Relaxed structures: Nb2MoCo

A uniaxial stress strained Nb2MoCo along [001]. Positive strain is tensile. The atoms and the rest of the lattice relaxed, so that the only stress is the imposed one.

Nb2MoCo (P4/mmm), spin-polarized, relaxed in HSE06:
{"group": "P4/mmm", "cell": {"a": 3.194, "c": 6.163}, "sites": [["Co", "1d", 0.5, 0.5, 0.5], ["Mo", "1c", 0.5, 0.5, 0], ["Nb", "2g", 0, 0, 0.2517]]}

Nb2MoCo (P4/mmm), +1.2% uniaxial strain along [001], spin-polarized, relaxed in r2SCAN:
{"group": "P4/mmm", "cell": {"a": 3.186, "c": 6.226}, "sites": [["Co", "1d", 0.5, 0.5, 0.5], ["Mo", "1c", 0.5, 0.5, 0], ["Nb", "2g", 0, 0, 0.2539]]}

Nb2MoCo (P4/mmm), +1.2% uniaxial strain along [001], spin-polarized, relaxed in PBEsol:
{"group": "P4/mmm", "cell": {"a": 3.154, "c": 6.122}, "sites": [["Co", "1d", 0.5, 0.5, 0.5], ["Mo", "1c", 0.5, 0.5, 0], ["Nb", "2g", 0, 0, 0.2554]]}

Nb2MoCo (P4/mmm), +1.2% uniaxial strain along [001], spin-polarized, relaxed in HSE06:
{"group": "P4/mmm", "cell": {"a": 3.186, "c": 6.238}, "sites": [["Co", "1d", 0.5, 0.5, 0.5], ["Mo", "1c", 0.5, 0.5, 0], ["Nb", "2g", 0, 0, 0.251]]}

Nb2MoCo (P4/mmm), +2.4% uniaxial strain along [001], spin-polarized, relaxed in r2SCAN:
{"group": "P4/mmm", "cell": {"a": 3.176, "c": 6.3}, "sites": [["Co", "1d", 0.5, 0.5, 0.5], ["Mo", "1c", 0.5, 0.5, 0], ["Nb", "2g", 0, 0, 0.2535]]}

Nb2MoCo (P4/mmm), +2.4% uniaxial strain along [001], spin-polarized, relaxed in PBEsol:
{"group": "P4/mmm", "cell": {"a": 3.145, "c": 6.195}, "sites": [["Co", "1d", 0.5, 0.5, 0.5], ["Mo", "1c", 0.5, 0.5, 0], ["Nb", "2g", 0, 0, 0.2548]]}

Nb2MoCo (P4/mmm), +2.4% uniaxial strain along [001], spin-polarized, relaxed in HSE06:
{"group": "P4/mmm", "cell": {"a": 3.178, "c": 6.312}, "sites": [["Co", "1d", 0.5, 0.5, 0.5], ["Mo", "1c", 0.5, 0.5, 0], ["Nb", "2g", 0, 0, 0.2502]]}

Nb2MoCo (P4/mmm), +3.6% uniaxial strain along [001], spin-polarized, relaxed in r2SCAN:
{"group": "P4/mmm", "cell": {"a": 3.166, "c": 6.374}, "sites": [["Co", "1d", 0.5, 0.5, 0.5], ["Mo", "1c", 0.5, 0.5, 0], ["Nb", "2g", 0, 0, 0.2532]]}

Nb2MoCo (P4/mmm), +3.6% uniaxial strain along [001], spin-polarized, relaxed in PBEsol:
{"group": "P4/mmm", "cell": {"a": 3.136, "c": 6.268}, "sites": [["Co", "1d", 0.5, 0.5, 0.5], ["Mo", "1c", 0.5, 0.5, 0], ["Nb", "2g", 0, 0, 0.2541]]}

Nb2MoCo (P4/mmm), +3.6% uniaxial strain along [001], spin-polarized, relaxed in HSE06:
{"group": "P4/mmm", "cell": {"a": 3.168, "c": 6.386}, "sites": [["Co", "1d", 0.5, 0.5, 0.5], ["Mo", "1c", 0.5, 0.5, 0], ["Nb", "2g", 0, 0, 0.2502]]}

Nb2MoCo (P4/mmm), +3.6% uniaxial strain along [001], other dimensions held, spin-polarized, relaxed in r2SCAN:
{"group": "P4/mmm", "cell": {"a": 3.196, "c": 6.374}, "sites": [["Co", "1d", 0.5, 0.5, 0.5], ["Mo", "1c", 0.5, 0.5, 0], ["Nb", "2g", 0, 0, 0.2528]]}

Nb2MoCo (P4/mmm), +3.6% uniaxial strain along [001], other dimensions held, spin-polarized, relaxed in PBEsol:
{"group": "P4/mmm", "cell": {"a": 3.163, "c": 6.268}, "sites": [["Co", "1d", 0.5, 0.5, 0.5], ["Mo", "1c", 0.5, 0.5, 0], ["Nb", "2g", 0, 0, 0.2536]]}

Nb2MoCo (P4/mmm), +3.6% uniaxial strain along [001], other dimensions held, spin-polarized, relaxed in HSE06:
{"group": "P4/mmm", "cell": {"a": 3.194, "c": 6.386}, "sites": [["Co", "1d", 0.5, 0.5, 0.5], ["Mo", "1c", 0.5, 0.5, 0], ["Nb", "2g", 0, 0, 0.2492]]}
